Relaxed structures: Ru2RhCo3Al6

One point defect at a time was put into Ru2RhCo3Al6: Co vacancy (site 1 of 3); Co vacancy (site 2 of 3); Al-on-Ru antisite (site 1 of 2). The perfect cell has 36 atoms. Its lattice was held, and the atoms relaxed.

Ru2RhCo3Al6 (Pm), relaxed in r2SCAN:
{"group": "Pm", "cell": {"a": 6.475, "b": 2.933, "c": 8.204, "beta": 108.42}, "sites": [["Al", "1a", 0.0045, 0, 0.0013], ["Al", "1a", 0.3273, 0, 0.3247], ["Al", "1a", 0.3301, 0, 0.8397], ["Al", "1a", 0.6671, 0, 0.1665], ["Al", "1a", 0.6771, 0, 0.6697], ["Al", "1a", 0.9955, 0, 0.4984], ["Co", "1b", 0.0041, 0.5, 0.2486], ["Co", "1b", 0.0066, 0.5, 0.754], ["Co", "1b", 0.3267, 0.5, 0.0817], ["Rh", "1b", 0.3262, 0.5, 0.5816], ["Ru", "1b", 0.6659, 0.5, 0.4146], ["Ru", "1b", 0.6689, 0.5, 0.9191]]}

Ru2RhCo3Al6 (Pm), relaxed in PBEsol:
{"group": "Pm", "cell": {"a": 6.465, "b": 2.93, "c": 8.191, "beta": 108.42}, "sites": [["Al", "1a", 0.0051, 0, 0.0015], ["Al", "1a", 0.3263, 0, 0.3245], ["Al", "1a", 0.3297, 0, 0.8396], ["Al", "1a", 0.6671, 0, 0.1665], ["Al", "1a", 0.6773, 0, 0.6698], ["Al", "1a", 0.9958, 0, 0.4984], ["Co", "1b", 0.0035, 0.5, 0.2487], ["Co", "1b", 0.0064, 0.5, 0.7538], ["Co", "1b", 0.3274, 0.5, 0.0819], ["Rh", "1b", 0.327, 0.5, 0.5818], ["Ru", "1b", 0.6653, 0.5, 0.4146], ["Ru", "1b", 0.669, 0.5, 0.919]]}

A neutral Co vacancy (site 1 of 3) in Ru2RhCo3Al6 (Pm), 36-atom cell, relaxed in r2SCAN:
35
Lattice="6.4754 -2.9326 -0.0008 -3.8843 0 -7.7829 6.4754 5.8651 -0.0008" pbc="T T T"
Al -3.859 -0.004 -7.78
Al 2.612 -0.007 -7.77
Co 4.491 -1.482 -7.155
Co 4.482 1.484 -7.155
Co 4.501 4.397 -7.123
Al 0.013 0.003 -6.495
Al 0.001 2.928 -6.483
Al 6.488 2.933 -6.484
Co 1.974 1.468 -5.85
Co 1.982 4.396 -5.864
Co 1.972 -1.466 -5.84
Al -2.611 0.001 -5.254
Al 3.874 0.004 -5.266
Al 3.863 2.927 -5.241
Ru 5.832 1.471 -4.55
Ru 5.831 4.401 -4.556
Ru -0.632 1.458 -4.55
Al 1.278 -0.001 -3.907
Al 7.757 0.006 -3.908
Al 7.752 2.927 -3.911
Rh 3.202 -1.467 -3.266
Rh 3.193 1.456 -3.249
Rh 9.676 1.477 -3.247
Al -1.214 -0.013 -2.56
Al 5.236 0.003 -2.57
Al 5.253 2.941 -2.567
Co 7.154 -1.444 -1.916
Co 7.157 1.442 -1.912
Al 9.025 -0.008 -1.251
Al 8.994 2.953 -1.26
Al 2.533 -0.01 -1.249
Ru 4.526 -1.475 -0.643
Ru 4.552 1.475 -0.634
Ru 10.997 1.467 -0.628
Al 6.503 2.946 0

A neutral Co vacancy (site 1 of 3) in Ru2RhCo3Al6 (Pm), 36-atom cell, relaxed in PBEsol:
35
Lattice="6.4647 -2.9299 -0.0009 -3.8778 0 -7.7707 6.4647 5.8598 -0.0009" pbc="T T T"
Al -3.849 -0.007 -7.769
Al 2.611 -0.007 -7.753
Co 4.488 -1.483 -7.146
Co 4.477 1.486 -7.145
Co 4.499 4.393 -7.109
Al 0.015 0.006 -6.486
Al -0.001 2.925 -6.472
Al 6.478 2.929 -6.474
Co 1.975 4.392 -5.856
Co 1.964 -1.464 -5.828
Co 1.966 1.466 -5.84
Al 3.865 0.004 -5.26
Al -2.612 0.003 -5.248
Al 3.849 2.922 -5.235
Ru 5.815 4.397 -4.553
Ru -0.634 1.456 -4.541
Ru 5.82 1.471 -4.541
Al 1.277 -0.005 -3.897
Al 7.746 0.005 -3.904
Al 7.739 2.929 -3.901
Rh 3.204 -1.466 -3.26
Rh 3.19 1.455 -3.241
Rh 9.663 1.476 -3.24
Al -1.205 -0.02 -2.554
Al 5.227 0.002 -2.567
Al 5.25 2.945 -2.56
Co 7.142 -1.444 -1.915
Co 7.144 1.441 -1.911
Al 2.526 -0.014 -1.25
Al 8.974 2.954 -1.26
Al 9.008 -0.007 -1.248
Ru 4.52 -1.475 -0.643
Ru 4.547 1.474 -0.636
Ru 10.977 1.466 -0.626
Al 6.495 2.946 -0.001

A neutral Co vacancy (site 2 of 3) in Ru2RhCo3Al6 (Pm), 36-atom cell, relaxed in r2SCAN:
35
Lattice="6.4754 -2.9326 -0.0008 -3.8843 0 -7.7829 6.4754 5.8651 -0.0008" pbc="T T T"
Al -3.858 0.009 -7.76
Al 2.621 -0.015 -7.758
Al 2.631 2.937 -7.778
Co -1.95 1.468 -7.166
Co 4.489 1.449 -7.143
Co 4.497 4.415 -7.139
Al 0.014 -0.004 -6.485
Al -0.002 2.932 -6.491
Al 6.479 2.936 -6.486
Co 1.975 1.49 -5.85
Co 1.976 4.373 -5.847
Al 3.837 -2.912 -5.27
Al 3.848 -0.012 -5.261
Al 3.866 2.926 -5.26
Ru -0.661 1.459 -4.567
Ru 5.837 1.472 -4.563
Ru 5.809 4.401 -4.555
Al 1.265 0.001 -3.906
Al 7.744 -0.007 -3.9
Al 7.743 2.94 -3.91
Rh 3.19 -1.467 -3.251
Rh 3.196 1.457 -3.265
Rh 9.664 1.478 -3.264
Al -1.23 0.001 -2.567
Al 5.247 0.003 -2.578
Al 5.24 2.929 -2.567
Co 0.676 1.469 -1.9
Co 7.162 1.462 -1.916
Co 7.16 4.4 -1.925
Al 9.044 -0.001 -1.259
Al 2.553 0.006 -1.25
Al 9.023 2.927 -1.239
Ru 4.538 -1.465 -0.626
Ru 4.568 1.457 -0.624
Ru 11.025 1.474 -0.622

A neutral Co vacancy (site 2 of 3) in Ru2RhCo3Al6 (Pm), 36-atom cell, relaxed in PBEsol:
35
Lattice="6.4647 -2.9299 -0.0009 -3.8778 0 -7.7707 6.4647 5.8598 -0.0009" pbc="T T T"
Al 2.63 2.935 -7.767
Al -3.849 0.011 -7.746
Al 2.619 -0.018 -7.744
Co -1.942 1.466 -7.152
Co 4.483 1.446 -7.129
Co 4.494 4.412 -7.125
Al 0.023 -0.01 -6.471
Al -0.002 2.93 -6.481
Al 6.476 2.939 -6.473
Co 1.967 1.488 -5.841
Co 1.969 4.37 -5.838
Al 3.823 -2.906 -5.263
Al 3.837 -0.015 -5.254
Al 3.855 2.923 -5.253
Ru -0.663 1.457 -4.561
Ru 5.825 1.471 -4.557
Ru 5.793 4.397 -4.547
Al 1.265 -0.002 -3.903
Al 7.732 -0.006 -3.891
Al 7.732 2.941 -3.907
Rh 3.193 1.454 -3.26
Rh 9.651 1.477 -3.258
Rh 3.19 -1.466 -3.243
Al -1.227 0 -2.562
Al 5.239 0.005 -2.575
Al 5.229 2.925 -2.562
Co 0.674 1.468 -1.897
Co 7.148 1.46 -1.915
Co 7.149 4.396 -1.927
Al 9.027 0 -1.258
Al 2.545 0.007 -1.248
Al 9.004 2.921 -1.237
Ru 4.528 -1.464 -0.631
Ru 4.559 1.454 -0.622
Ru 11.007 1.474 -0.62

A neutral Al-on-Ru antisite (site 1 of 2) in Ru2RhCo3Al6 (Pm), 36-atom cell, relaxed in r2SCAN:
36
Lattice="6.4754 -2.9326 -0.0008 -3.8843 0 -7.7829 6.4754 5.8651 -0.0008" pbc="T T T"
Al 2.603 2.934 -7.763
Al 2.695 0.054 -7.744
Al 2.691 5.807 -7.738
Co 4.569 4.382 -7.173
Co 4.497 -1.465 -7.143
Co 4.526 1.482 -7.143
Al 0.012 2.932 -6.494
Al -0.019 0.049 -6.425
Al 6.473 2.886 -6.436
Co 1.96 -1.466 -5.908
Co 1.973 1.46 -5.851
Co 1.968 4.406 -5.848
Al 3.863 2.937 -5.261
Al -2.607 -0.001 -5.247
Al 3.868 -0.002 -5.247
Ru 5.829 1.469 -4.56
Ru 5.847 4.387 -4.584
Ru 5.817 -1.456 -4.535
Al 1.283 -0.004 -3.909
Al 7.752 0.001 -3.912
Al 7.755 2.933 -3.903
Rh 3.195 1.464 -3.252
Rh 9.677 1.469 -3.254
Rh 3.227 -1.467 -3.163
Al 5.278 5.805 -2.652
Al 5.26 0.058 -2.644
Al 5.237 2.933 -2.571
Co 7.076 -1.446 -1.889
Co 7.125 1.446 -1.916
Co 7.149 4.397 -1.914
Al 9.031 -0.001 -1.252
Al 2.454 0.064 -1.272
Al 8.931 2.873 -1.269
Al 4.539 -1.465 -0.653
Ru 4.53 1.379 -0.634
Ru 11.021 1.552 -0.641

A neutral Al-on-Ru antisite (site 1 of 2) in Ru2RhCo3Al6 (Pm), 36-atom cell, relaxed in PBEsol:
36
Lattice="6.4647 -2.9299 -0.0009 -3.8778 0 -7.7707 6.4647 5.8598 -0.0009" pbc="T T T"
Al 2.603 2.93 -7.75
Al 2.695 0.058 -7.73
Al 2.693 5.797 -7.724
Co 4.574 4.376 -7.164
Co 4.492 -1.462 -7.129
Co 4.525 1.481 -7.129
Al 0.012 2.929 -6.484
Al -0.018 0.052 -6.414
Al 6.466 2.881 -6.427
Co 1.953 -1.465 -5.903
Co 1.966 1.459 -5.839
Co 1.962 4.401 -5.838
Al 3.852 2.935 -5.255
Al -2.607 -0.001 -5.24
Al 3.857 -0.002 -5.24
Ru 5.815 1.468 -4.554
Ru 5.835 4.381 -4.579
Ru 5.804 -1.454 -4.526
Al 1.281 -0.005 -3.903
Al 7.74 0.002 -3.905
Al 7.744 2.931 -3.897
Rh 3.226 -1.466 -3.155
Rh 3.192 1.464 -3.245
Rh 9.665 1.467 -3.248
Al 5.249 0.061 -2.639
Al 5.23 2.93 -2.566
Al 5.272 5.798 -2.647
Co 7.056 -1.441 -1.885
Co 7.111 1.443 -1.917
Co 7.138 4.391 -1.913
Al 2.444 0.068 -1.271
Al 8.911 2.866 -1.268
Al 9.012 0 -1.248
Al 4.532 -1.463 -0.653
Ru 4.523 1.379 -0.633
Ru 11.003 1.549 -0.642
